Relaxed structures: ScGa2AlO6

In ScGa2AlO6, every Sc atom was replaced by Y, In or Lu. Each began in the structure of ScGa2AlO6, and the atoms and the lattice relaxed within its symmetry.

LuGa2AlO6 (R3), relaxed in PBEsol (VASP):
{"group": "R3", "cell": {"a": 5.091, "c": 13.703}, "sites": [["Al", "3a", 0, 0, 0.8477], ["Ga", "3a", 0, 0, 0.1481], ["Ga", "3a", 0, 0, 0.6394], ["Lu", "3a", 0, 0, 0.3624], ["O", "9b", 0.0177, 0.6736, 0.9133], ["O", "9b", 0.0325, 0.3984, 0.4208]]}

LuGa2AlO6 (R3), held on the lattice of ScGa2AlO6, relaxed in PBEsol (VASP):
{"group": "R3", "cell": {"a": 5.025, "c": 13.602}, "sites": [["Al", "3a", 0, 0, 0.8479], ["Ga", "3a", 0, 0, 0.1493], ["Ga", "3a", 0, 0, 0.64], ["Lu", "3a", 0, 0, 0.3632], ["O", "9b", 0.0176, 0.6739, 0.913], ["O", "9b", 0.0317, 0.4001, 0.4202]]}
